Relaxed structures: Sc4AgGa2Al

One point defect at a time was put into Sc4AgGa2Al: Al-on-Sc antisite (next to 1 Ag, 3 Al and 4 Ga); Ag vacancy. The perfect cell has 32 atoms. Its lattice was held, and the atoms relaxed.

Sc4AgGa2Al (R-3m), relaxed in r2SCAN (VASP):
{"group": "R-3m", "cell": {"a": 4.771, "c": 23.455}, "sites": [["Ag", "3a", 0, 0, 0], ["Al", "3b", 0, 0, 0.5], ["Ga", "6c", 0, 0, 0.2515], ["Sc", "6c", 0, 0, 0.1246], ["Sc", "6c", 0, 0, 0.375]]}

Sc4AgGa2Al (R-3m), relaxed in PBEsol (VASP):
{"group": "R-3m", "cell": {"a": 4.726, "c": 23.23}, "sites": [["Ag", "3a", 0, 0, 0], ["Al", "3b", 0, 0, 0.5], ["Ga", "6c", 0, 0, 0.2511], ["Sc", "6c", 0, 0, 0.1246], ["Sc", "6c", 0, 0, 0.3749]]}

A neutral Al-on-Sc antisite (next to 1 Ag, 3 Al and 4 Ga) in Sc4AgGa2Al (R-3m), 32-atom cell, relaxed in r2SCAN (VASP):
{"group": "R3m", "cell": {"a": 9.542, "c": 23.455}, "sites": [["Ag", "3a", 0, 0, 0.4927], ["Ag", "9b", 0.1727, 0.3455, 0.8364], ["Al", "3a", 0, 0, 0.6163], ["Al", "3a", 0, 0, 0.9963], ["Al", "9b", 0.1758, 0.3516, 0.3329], ["Ga", "3a", 0, 0, 0.2432], ["Ga", "3a", 0, 0, 0.7413], ["Ga", "9b", 0.1685, 0.337, 0.5856], ["Ga", "9b", 0.1688, 0.3375, 0.0876], ["Sc", "3a", 0, 0, 0.1221], ["Sc", "3a", 0, 0, 0.3728], ["Sc", "3a", 0, 0, 0.8724], ["Sc", "9b", 0.1684, 0.3367, 0.7092], ["Sc", "9b", 0.171, 0.342, 0.9604], ["Sc", "9b", 0.1714, 0.3427, 0.458], ["Sc", "9b", 0.1731, 0.3463, 0.211]]}

A neutral Al-on-Sc antisite (next to 1 Ag, 3 Al and 4 Ga) in Sc4AgGa2Al (R-3m), 32-atom cell, relaxed in PBEsol (VASP):
{"group": "R3m", "cell": {"a": 9.452, "c": 23.23}, "sites": [["Ag", "3a", 0, 0, 0.4928], ["Ag", "9b", 0.1733, 0.3465, 0.8362], ["Al", "3a", 0, 0, 0.6161], ["Al", "3a", 0, 0, 0.9963], ["Al", "9b", 0.1747, 0.3493, 0.3332], ["Ga", "3a", 0, 0, 0.2432], ["Ga", "3a", 0, 0, 0.7417], ["Ga", "9b", 0.1688, 0.3375, 0.0874], ["Ga", "9b", 0.1693, 0.3385, 0.5855], ["Sc", "3a", 0, 0, 0.1219], ["Sc", "3a", 0, 0, 0.3727], ["Sc", "3a", 0, 0, 0.872], ["Sc", "9b", 0.168, 0.336, 0.7092], ["Sc", "9b", 0.171, 0.342, 0.9603], ["Sc", "9b", 0.1712, 0.3425, 0.4583], ["Sc", "9b", 0.173, 0.3461, 0.211]]}

A neutral Ag vacancy in Sc4AgGa2Al (R-3m), 32-atom cell, relaxed in r2SCAN (VASP):
{"group": "R-3m", "cell": {"a": 9.542, "c": 23.455}, "sites": [["Ag", "9e", 0, 0.5, 0], ["Al", "3b", 0, 0, 0.5], ["Al", "9d", 0, 0.5, 0.5], ["Ga", "6c", 0, 0, 0.2505], ["Ga", "18h", 0.0017, 0.5008, 0.7482], ["Sc", "6c", 0, 0, 0.1204], ["Sc", "6c", 0, 0, 0.3742], ["Sc", "18h", 0.0016, 0.5008, 0.8756], ["Sc", "18h", 0.0093, 0.5046, 0.6262]]}

A neutral Ag vacancy in Sc4AgGa2Al (R-3m), 32-atom cell, relaxed in PBEsol (VASP):
{"group": "R-3m", "cell": {"a": 9.452, "c": 23.23}, "sites": [["Ag", "9e", 0, 0.5, 0], ["Al", "3b", 0, 0, 0.5], ["Al", "9d", 0, 0.5, 0.5], ["Ga", "6c", 0, 0, 0.2503], ["Ga", "18h", 0.0002, 0.5001, 0.749], ["Sc", "6c", 0, 0, 0.1199], ["Sc", "6c", 0, 0, 0.374], ["Sc", "18h", 0.0024, 0.5012, 0.8757], ["Sc", "18h", 0.0108, 0.5054, 0.6264]]}
